Relaxed structures: LaB6

In LaB6, every B atom was replaced by Al or Ga. Each began in the structure of LaB6, and the atoms and the lattice relaxed within its symmetry.

LaAl6 (Pm-3m), unstable to distortion according to a learned potential, relaxed in PBE (Quantum ESPRESSO):
{"group": "Pm-3m", "cell": {"a": 6.069}, "sites": [["Al", "6f", 0.1977, 0.5, 0.5], ["La", "1a", 0, 0, 0]]}

LaAl6 (Pm-3m), unstable to distortion according to a learned potential, relaxed in MS2 (VASP):
{"group": "Pm-3m", "cell": {"a": 6.026}, "sites": [["Al", "6f", 0.198, 0.5, 0.5], ["La", "1a", 0, 0, 0]]}

LaGa6 (Pm-3m), unstable to distortion according to a learned potential, relaxed in PBE (Quantum ESPRESSO):
{"group": "Pm-3m", "cell": {"a": 5.922}, "sites": [["Ga", "6f", 0.1945, 0.5, 0.5], ["La", "1a", 0, 0, 0]]}

LaGa6 (Pm-3m), unstable to distortion according to a learned potential, relaxed in MS2 (VASP):
{"group": "Pm-3m", "cell": {"a": 5.804}, "sites": [["Ga", "6f", 0.1938, 0.5, 0.5], ["La", "1a", 0, 0, 0]]}
